Relaxed structures: InAl4N2P3

In InAl4N2P3, every P atom was replaced by As or Sb. Each began in the structure of InAl4N2P3, and the atoms and the lattice relaxed within its symmetry.

InAl4N2P3 (R3m), relaxed in PBEsol (our DFT code):
{"group": "R3m", "cell": {"a": 3.639, "c": 44.889}, "sites": [["Al", "3a", 0, 0, 0.2042], ["Al", "3a", 0, 0, 0.5907], ["Al", "3a", 0, 0, 0.7978], ["Al", "3a", 0, 0, 0.9973], ["In", "3a", 0, 0, 0.4073], ["N", "3a", 0, 0, 0.5485], ["N", "3a", 0, 0, 0.756], ["P", "3a", 0, 0, 0.152], ["P", "3a", 0, 0, 0.3511], ["P", "3a", 0, 0, 0.945]]}

InAl4N2P3 (R3m), relaxed in SOGGA11 (VASP):
{"group": "R3m", "cell": {"a": 3.639, "c": 44.925}, "sites": [["Al", "3a", 0, 0, 0.0031], ["Al", "3a", 0, 0, 0.2021], ["Al", "3a", 0, 0, 0.4096], ["Al", "3a", 0, 0, 0.7954], ["In", "3a", 0, 0, 0.5922], ["N", "3a", 0, 0, 0.2436], ["N", "3a", 0, 0, 0.4515], ["P", "3a", 0, 0, 0.0554], ["P", "3a", 0, 0, 0.6493], ["P", "3a", 0, 0, 0.8478]]}

InAl4N2P3 (R3m), relaxed in HSEsol (our DFT code):
{"group": "R3m", "cell": {"a": 3.62, "c": 44.652}, "sites": [["Al", "3a", 0, 0, 0.0026], ["Al", "3a", 0, 0, 0.2023], ["Al", "3a", 0, 0, 0.4094], ["Al", "3a", 0, 0, 0.796], ["In", "3a", 0, 0, 0.5925], ["N", "3a", 0, 0, 0.244], ["N", "3a", 0, 0, 0.4514], ["P", "3a", 0, 0, 0.055], ["P", "3a", 0, 0, 0.6488], ["P", "3a", 0, 0, 0.8481]]}

InAl4N2As3 (R3m), unstable to distortion according to a learned potential, relaxed in PBEsol (our DFT code):
{"group": "R3m", "cell": {"a": 3.725, "c": 46.09}, "sites": [["Al", "3a", 0, 0, 0.0026], ["Al", "3a", 0, 0, 0.2032], ["Al", "3a", 0, 0, 0.4108], ["Al", "3a", 0, 0, 0.7953], ["As", "3a", 0, 0, 0.0553], ["As", "3a", 0, 0, 0.6479], ["As", "3a", 0, 0, 0.8479], ["In", "3a", 0, 0, 0.5912], ["N", "3a", 0, 0, 0.2439], ["N", "3a", 0, 0, 0.4517]]}

InAl4N2As3 (R3m), unstable to distortion according to a learned potential, relaxed in SOGGA11 (VASP):
{"group": "R3m", "cell": {"a": 3.726, "c": 46.174}, "sites": [["Al", "3a", 0, 0, 0.003], ["Al", "3a", 0, 0, 0.2033], ["Al", "3a", 0, 0, 0.4112], ["Al", "3a", 0, 0, 0.7949], ["As", "3a", 0, 0, 0.0556], ["As", "3a", 0, 0, 0.6481], ["As", "3a", 0, 0, 0.8478], ["In", "3a", 0, 0, 0.5907], ["N", "3a", 0, 0, 0.2436], ["N", "3a", 0, 0, 0.4518]]}

InAl4N2As3 (R3m), unstable to distortion according to a learned potential, relaxed in HSE06 (our DFT code):
{"group": "R3m", "cell": {"a": 3.734, "c": 45.922}, "sites": [["Al", "3a", 0, 0, 0.0026], ["Al", "3a", 0, 0, 0.2031], ["Al", "3a", 0, 0, 0.4106], ["Al", "3a", 0, 0, 0.7955], ["As", "3a", 0, 0, 0.0555], ["As", "3a", 0, 0, 0.6481], ["As", "3a", 0, 0, 0.8482], ["In", "3a", 0, 0, 0.5912], ["N", "3a", 0, 0, 0.2438], ["N", "3a", 0, 0, 0.4515]]}

InAl4N2As3 (R3m), unstable to distortion according to a learned potential, relaxed in HSEsol (our DFT code):
{"group": "R3m", "cell": {"a": 3.707, "c": 45.693}, "sites": [["Al", "3a", 0, 0, 0.0025], ["Al", "3a", 0, 0, 0.2032], ["Al", "3a", 0, 0, 0.4106], ["Al", "3a", 0, 0, 0.7955], ["As", "3a", 0, 0, 0.0554], ["As", "3a", 0, 0, 0.6479], ["As", "3a", 0, 0, 0.8482], ["In", "3a", 0, 0, 0.5913], ["N", "3a", 0, 0, 0.2439], ["N", "3a", 0, 0, 0.4515]]}

InAl4N2Sb3 (R3m), unstable to distortion according to a learned potential, relaxed in PBEsol (our DFT code):
{"group": "R3m", "cell": {"a": 3.889, "c": 49.77}, "sites": [["Al", "3a", 0, 0, 0.003], ["Al", "3a", 0, 0, 0.2062], ["Al", "3a", 0, 0, 0.415], ["Al", "3a", 0, 0, 0.7937], ["In", "3a", 0, 0, 0.5879], ["N", "3a", 0, 0, 0.2437], ["N", "3a", 0, 0, 0.4524], ["Sb", "3a", 0, 0, 0.0559], ["Sb", "3a", 0, 0, 0.6451], ["Sb", "3a", 0, 0, 0.8471]]}

InAl4N2Sb3 (R3m), unstable to distortion according to a learned potential, relaxed in SOGGA11 (VASP):
{"group": "R3m", "cell": {"a": 3.861, "c": 50.659}, "sites": [["Al", "3a", 0, 0, 0.2066], ["Al", "3a", 0, 0, 0.5839], ["Al", "3a", 0, 0, 0.7934], ["Al", "3a", 0, 0, 0.9962], ["In", "3a", 0, 0, 0.4128], ["N", "3a", 0, 0, 0.5474], ["N", "3a", 0, 0, 0.7568], ["Sb", "3a", 0, 0, 0.1533], ["Sb", "3a", 0, 0, 0.3555], ["Sb", "3a", 0, 0, 0.944]]}

InAl4N2Sb3 (R3m), unstable to distortion according to a learned potential, relaxed in HSE06 (our DFT code):
{"group": "R3m", "cell": {"a": 3.923, "c": 49.345}, "sites": [["Al", "3a", 0, 0, 0.206], ["Al", "3a", 0, 0, 0.5857], ["Al", "3a", 0, 0, 0.794], ["Al", "3a", 0, 0, 0.9974], ["In", "3a", 0, 0, 0.4116], ["N", "3a", 0, 0, 0.5481], ["N", "3a", 0, 0, 0.7564], ["Sb", "3a", 0, 0, 0.1523], ["Sb", "3a", 0, 0, 0.3543], ["Sb", "3a", 0, 0, 0.9441]]}

InAl4N2Sb3 (R3m), unstable to distortion according to a learned potential, relaxed in HSEsol (our DFT code):
{"group": "R3m", "cell": {"a": 3.884, "c": 49.18}, "sites": [["Al", "3a", 0, 0, 0.0027], ["Al", "3a", 0, 0, 0.2062], ["Al", "3a", 0, 0, 0.4144], ["Al", "3a", 0, 0, 0.7939], ["In", "3a", 0, 0, 0.5884], ["N", "3a", 0, 0, 0.2438], ["N", "3a", 0, 0, 0.452], ["Sb", "3a", 0, 0, 0.0557], ["Sb", "3a", 0, 0, 0.6454], ["Sb", "3a", 0, 0, 0.8475]]}

InAl4N2As3 (R3m), held on the lattice of InAl4N2P3, relaxed in PBEsol (our DFT code):
{"group": "R3m", "cell": {"a": 3.64, "c": 44.892}, "sites": [["Al", "3a", 0, 0, 0.2051], ["Al", "3a", 0, 0, 0.5891], ["Al", "3a", 0, 0, 0.7968], ["Al", "3a", 0, 0, 0.9974], ["As", "3a", 0, 0, 0.1524], ["As", "3a", 0, 0, 0.3523], ["As", "3a", 0, 0, 0.9448], ["In", "3a", 0, 0, 0.4088], ["N", "3a", 0, 0, 0.5477], ["N", "3a", 0, 0, 0.7557]]}

InAl4N2As3 (R3m), held on the lattice of InAl4N2P3, relaxed in SOGGA11 (VASP):
{"group": "R3m", "cell": {"a": 3.64, "c": 44.929}, "sites": [["Al", "3a", 0, 0, 0.003], ["Al", "3a", 0, 0, 0.2031], ["Al", "3a", 0, 0, 0.4113], ["Al", "3a", 0, 0, 0.7947], ["As", "3a", 0, 0, 0.0555], ["As", "3a", 0, 0, 0.6478], ["As", "3a", 0, 0, 0.8474], ["In", "3a", 0, 0, 0.5907], ["N", "3a", 0, 0, 0.2439], ["N", "3a", 0, 0, 0.4524]]}

InAl4N2As3 (R3m), held on the lattice of InAl4N2P3, relaxed in HSE06 (our DFT code):
{"group": "R3m", "cell": {"a": 3.643, "c": 44.828}, "sites": [["Al", "3a", 0, 0, 0.2048], ["Al", "3a", 0, 0, 0.5892], ["Al", "3a", 0, 0, 0.797], ["Al", "3a", 0, 0, 0.9974], ["As", "3a", 0, 0, 0.1522], ["As", "3a", 0, 0, 0.3522], ["As", "3a", 0, 0, 0.9447], ["In", "3a", 0, 0, 0.4088], ["N", "3a", 0, 0, 0.548], ["N", "3a", 0, 0, 0.7559]]}

InAl4N2As3 (R3m), held on the lattice of InAl4N2P3, relaxed in HSEsol (our DFT code):
{"group": "R3m", "cell": {"a": 3.621, "c": 44.644}, "sites": [["Al", "3a", 0, 0, 0.0026], ["Al", "3a", 0, 0, 0.2031], ["Al", "3a", 0, 0, 0.4108], ["Al", "3a", 0, 0, 0.7953], ["As", "3a", 0, 0, 0.0552], ["As", "3a", 0, 0, 0.6477], ["As", "3a", 0, 0, 0.8478], ["In", "3a", 0, 0, 0.5913], ["N", "3a", 0, 0, 0.2443], ["N", "3a", 0, 0, 0.4521]]}
